Relaxed structures: Si5GeN8

In Si5GeN8, one N atom in 16 (site 5 of 8) was replaced by C or O. All runs used one cell of 28 atoms, in which the atoms and the lattice relaxed.

C substituting for N (site 5 of 8) in Si5GeN8 (Pm), 1 in 16, spin-polarized, relaxed in r2SCAN (VASP):
28
Lattice="0 0 5.9031 7.6954 -0.0183 0 -3.8636 6.693 -2.9516" pbc="T T T"
N -1.477 6.563 -2.214
N 1.404 2.033 -0.739
Si -0.208 2.702 -0.733
N 0.032 4.417 -0.716
N 4.843 4.371 -0.732
Si 1.597 5.164 -0.703
Ge -1.422 5.524 -0.735
Si 5.233 1.166 0.738
Si 2.232 1.582 0.738
N -1.019 2.181 0.738
N 3.838 2.219 0.738
Si 4.017 3.946 0.738
N 2.456 4.721 0.738
N -1.501 6.561 0.738
N 5.258 0.212 2.218
N 1.404 2.033 2.215
Si -0.208 2.702 2.209
N 0.032 4.417 2.192
N 4.843 4.371 2.207
Si 1.597 5.164 2.179
Ge -1.422 5.524 2.211
Si 5.255 1.158 3.689
Si 2.233 1.576 3.689
N -1.018 2.202 3.689
N 3.856 2.174 3.689
Si 4.079 3.878 3.689
C 2.453 4.673 3.689
N 5.258 0.212 5.161

C substituting for N (site 5 of 8) in Si5GeN8 (Pm), 1 in 16, spin-polarized, relaxed in PBEsol (VASP):
28
Lattice="0 0 5.914 7.7135 -0.0152 0 -3.8699 6.7049 -2.957" pbc="T T T"
N -1.476 6.585 -2.218
N 1.403 2.05 -0.74
Si -0.221 2.712 -0.734
N 0.028 4.43 -0.714
N 4.87 4.382 -0.733
Si 1.608 5.16 -0.707
Ge -1.419 5.547 -0.735
Si 5.24 1.159 0.739
Si 2.236 1.599 0.739
N -1.028 2.18 0.739
N 3.851 2.225 0.739
Si 4.039 3.955 0.739
N 2.47 4.722 0.739
N -1.508 6.585 0.739
N 5.269 0.203 2.221
N 1.403 2.05 2.218
Si -0.221 2.712 2.213
N 0.028 4.43 2.192
N 4.87 4.382 2.211
Si 1.608 5.16 2.186
Ge -1.419 5.547 2.214
Si 5.266 1.151 3.696
Si 2.237 1.598 3.696
N -1.027 2.203 3.696
N 3.87 2.177 3.696
Si 4.099 3.886 3.696
C 2.464 4.664 3.696
N 5.269 0.203 5.171

O substituting for N (site 5 of 8) in Si5GeN8 (Pm), 1 in 16, relaxed in r2SCAN (VASP):
28
Lattice="0 0 5.9044 7.6751 0.0037 0 -3.8344 6.6875 -2.9522" pbc="T T T"
N -1.445 6.548 -2.214
N 0.071 4.413 -0.751
N 1.403 2.018 -0.739
Si -0.195 2.7 -0.739
N 4.783 4.426 -0.746
Si 1.609 5.174 -0.676
Ge -1.404 5.513 -0.731
Si 5.239 1.183 0.738
Si 2.233 1.568 0.738
N -1.016 2.209 0.738
N 3.839 2.218 0.738
Si 4.016 3.94 0.738
N 2.472 4.713 0.738
N -1.428 6.564 0.738
N 5.27 0.22 2.21
N 1.403 2.018 2.215
Si -0.195 2.7 2.215
N 0.071 4.413 2.227
N 4.783 4.426 2.222
Si 1.609 5.174 2.152
Ge -1.404 5.513 2.207
Si 5.237 1.174 3.69
Si 2.227 1.572 3.69
N -1.02 2.206 3.69
N 3.833 2.216 3.69
Si 4.047 3.918 3.69
O 2.46 4.72 3.69
N 5.27 0.22 5.171

O substituting for N (site 5 of 8) in Si5GeN8 (Pm), 1 in 16, relaxed in PBEsol (VASP):
28
Lattice="0 0 5.9094 7.6923 0.0078 0 -3.8394 6.7063 -2.9547" pbc="T T T"
N -1.446 6.579 -2.216
N 1.402 2.038 -0.74
Si -0.209 2.713 -0.74
N 0.065 4.43 -0.75
N 4.817 4.442 -0.746
Si 1.615 5.181 -0.676
Ge -1.398 5.541 -0.733
Si 5.247 1.179 0.739
Si 2.235 1.588 0.739
N -1.026 2.212 0.739
N 3.851 2.227 0.739
Si 4.043 3.951 0.739
N 2.488 4.718 0.739
N -1.43 6.59 0.739
N 5.281 0.214 2.211
N 1.402 2.038 2.217
Si -0.209 2.713 2.218
N 0.065 4.43 2.227
N 4.817 4.442 2.223
Si 1.615 5.181 2.154
Ge -1.398 5.541 2.21
Si 5.243 1.169 3.693
Si 2.229 1.589 3.693
N -1.033 2.209 3.693
N 3.844 2.222 3.693
Si 4.076 3.926 3.693
O 2.476 4.722 3.693
N 5.281 0.214 5.176
